Be2CuH6 (C222)

Be2CuH6 was modelled from BeF2 (P6222) by replacing 33.3% of the Be by Zn in an ordered pattern, then replacing F by H, then replacing Zn by Cu.

Method
Structure relaxed by PBEsol in the program VASP. Relaxed separately: the machine-learned potential PET-MAD-S 1.6.

Computing times, on virtual CPUs of a shared server
Method | k-points | One run
PBEsol (VASP) | 9×9×7 | 1.9 min on 1 CPU
PET-MAD-S 1.6 | n/a | under 1 s on 1 CPU
One run is the wall time to compute the 9-atom cell from scratch, at fixed geometry with those k-points, plus any analysis of its bands, orbitals and charges, which differs between methods.

The cell's proportions changed by 43% as it relaxed. A machine-learned potential finds that this structure, once disturbed, distorts and gains at least 37 meV per atom. The density of states is a broadened average over interpolated bands, and can be 20% or more from the value at the Fermi level itself.

Structure
The crystal is orthorhombic (C222). Its primitive cell in extended XYZ format, in Å:
9
Lattice="-2.1938 -3.0019 0 4.3877 0 0 0 0 5.2687" pbc="T T T"
Cu 2.194 0 3.512
Be -1.097 -1.501 0.025
Be 1.097 -1.501 1.731
H 1.208 -2.748 2.541
H 3.402 -0.254 4.484
H -1.208 -2.748 4.484
H 0 -1.218 0.878
H 2.194 -1.784 0.878
H 0.986 -0.254 2.541

Properties
Method | Formation energy (eV/atom) | Volume per atom (Å³) | Density of states at E_F (states/eV per atom)
PBEsol | 0.186 | 7.71 | 0.13
PET-MAD-S 1.6 | 0.199 | 8.08 | n/a

It has no band gap in PBEsol, and the states at the Fermi level are mainly Cu d and H s.

Stability
At 0 K, PET-MAD-S 1.6 finds it unstable against strain. In PBEsol it is unstable against its elements.